Relaxed structures: Sc4BSb2

Biaxial strain was applied to Sc4BSb2 in the (100) plane. Positive strain is tensile. Indices refer to the conventional cell of the ordered crystal (I4/mmm). The atoms and the rest of the lattice relaxed, so that the only stress is the imposed one.

Sc4BSb2 (I4/mmm), relaxed in PBEsol (VASP):
{"group": "I4/mmm", "cell": {"a": 4.502, "c": 14.681}, "sites": [["B", "2a", 0, 0, 0], ["Sb", "4e", 0, 0, 0.3579], ["Sc", "4c", 0, 0.5, 0], ["Sc", "4e", 0, 0, 0.1585]]}

Sc4BSb2 (I4/mmm), relaxed in N12 (VASP):
{"group": "I4/mmm", "cell": {"a": 4.469, "c": 14.578}, "sites": [["B", "2a", 0, 0, 0], ["Sb", "4e", 0, 0, 0.3586], ["Sc", "4c", 0, 0.5, 0], ["Sc", "4e", 0, 0, 0.1588]]}

Sc4BSb2 (I4/mmm), -1% biaxial strain in the (100) plane, relaxed in r2SCAN (VASP):
{"group": "Immm", "cell": {"a": 4.512, "b": 4.572, "c": 14.691}, "sites": [["B", "2a", 0, 0, 0], ["Sb", "4i", 0, 0, 0.3574], ["Sc", "2b", 0, 0.5, 0.5], ["Sc", "2d", 0, 0.5, 0], ["Sc", "4i", 0, 0, 0.1585]]}

Sc4BSb2 (I4/mmm), -1% biaxial strain in the (100) plane, relaxed in PBEsol (VASP):
{"group": "Immm", "cell": {"a": 4.457, "b": 4.516, "c": 14.534}, "sites": [["B", "2a", 0, 0, 0], ["Sb", "4i", 0, 0, 0.358], ["Sc", "2b", 0, 0.5, 0.5], ["Sc", "2d", 0, 0.5, 0], ["Sc", "4i", 0, 0, 0.1592]]}

Sc4BSb2 (I4/mmm), -1% biaxial strain in the (100) plane, relaxed in N12 (VASP):
{"group": "Immm", "cell": {"a": 4.424, "b": 4.481, "c": 14.433}, "sites": [["B", "2a", 0, 0, 0], ["Sb", "4i", 0, 0, 0.3588], ["Sc", "2b", 0, 0.5, 0.5], ["Sc", "2d", 0, 0.5, 0], ["Sc", "4i", 0, 0, 0.1596]]}

Sc4BSb2 (I4/mmm), -2% biaxial strain in the (100) plane, relaxed in r2SCAN (VASP):
{"group": "Immm", "cell": {"a": 4.467, "b": 4.586, "c": 14.542}, "sites": [["B", "2a", 0, 0, 0], ["Sb", "4i", 0, 0, 0.3576], ["Sc", "2b", 0, 0.5, 0.5], ["Sc", "2d", 0, 0.5, 0], ["Sc", "4i", 0, 0, 0.1591]]}

Sc4BSb2 (I4/mmm), -2% biaxial strain in the (100) plane, relaxed in PBEsol (VASP):
{"group": "Immm", "cell": {"a": 4.412, "b": 4.531, "c": 14.388}, "sites": [["B", "2a", 0, 0, 0], ["Sb", "4i", 0, 0, 0.3582], ["Sc", "2b", 0, 0.5, 0.5], ["Sc", "2d", 0, 0.5, 0], ["Sc", "4i", 0, 0, 0.1598]]}

Sc4BSb2 (I4/mmm), -2% biaxial strain in the (100) plane, relaxed in N12 (VASP):
{"group": "Immm", "cell": {"a": 4.379, "b": 4.494, "c": 14.288}, "sites": [["B", "2a", 0, 0, 0], ["Sb", "4i", 0, 0, 0.3589], ["Sc", "2b", 0, 0.5, 0.5], ["Sc", "2d", 0, 0.5, 0], ["Sc", "4i", 0, 0, 0.1603]]}

Sc4BSb2 (I4/mmm), -3% biaxial strain in the (100) plane, relaxed in r2SCAN (VASP):
{"group": "Immm", "cell": {"a": 4.421, "b": 4.602, "c": 14.394}, "sites": [["B", "2a", 0, 0, 0], ["Sb", "4i", 0, 0, 0.3578], ["Sc", "2b", 0, 0.5, 0.5], ["Sc", "2d", 0, 0.5, 0], ["Sc", "4i", 0, 0, 0.1597]]}

Sc4BSb2 (I4/mmm), -3% biaxial strain in the (100) plane, relaxed in PBEsol (VASP):
{"group": "Immm", "cell": {"a": 4.367, "b": 4.546, "c": 14.241}, "sites": [["B", "2a", 0, 0, 0], ["Sb", "4i", 0, 0, 0.3584], ["Sc", "2b", 0, 0.5, 0.5], ["Sc", "2d", 0, 0.5, 0], ["Sc", "4i", 0, 0, 0.1604]]}

Sc4BSb2 (I4/mmm), -3% biaxial strain in the (100) plane, relaxed in N12 (VASP):
{"group": "Immm", "cell": {"a": 4.334, "b": 4.508, "c": 14.142}, "sites": [["B", "2a", 0, 0, 0], ["Sb", "4i", 0, 0, 0.3591], ["Sc", "2b", 0, 0.5, 0.5], ["Sc", "2d", 0, 0.5, 0], ["Sc", "4i", 0, 0, 0.1609]]}

Sc4BSb2 (I4/mmm), -3% biaxial strain in the (100) plane, other dimensions held, relaxed in r2SCAN (VASP):
{"group": "Immm", "cell": {"a": 4.421, "b": 4.558, "c": 14.394}, "sites": [["B", "2a", 0, 0, 0], ["Sb", "4i", 0, 0, 0.3576], ["Sc", "2b", 0, 0.5, 0.5], ["Sc", "2d", 0, 0.5, 0], ["Sc", "4i", 0, 0, 0.1598]]}

Sc4BSb2 (I4/mmm), -3% biaxial strain in the (100) plane, other dimensions held, relaxed in PBEsol (VASP):
{"group": "Immm", "cell": {"a": 4.367, "b": 4.502, "c": 14.241}, "sites": [["B", "2a", 0, 0, 0], ["Sb", "4i", 0, 0, 0.3582], ["Sc", "2b", 0, 0.5, 0.5], ["Sc", "2d", 0, 0.5, 0], ["Sc", "4i", 0, 0, 0.1605]]}

Sc4BSb2 (I4/mmm), -3% biaxial strain in the (100) plane, other dimensions held, relaxed in N12 (VASP):
{"group": "Immm", "cell": {"a": 4.334, "b": 4.468, "c": 14.142}, "sites": [["B", "2a", 0, 0, 0], ["Sb", "4i", 0, 0, 0.359], ["Sc", "2b", 0, 0.5, 0.5], ["Sc", "2d", 0, 0.5, 0], ["Sc", "4i", 0, 0, 0.161]]}
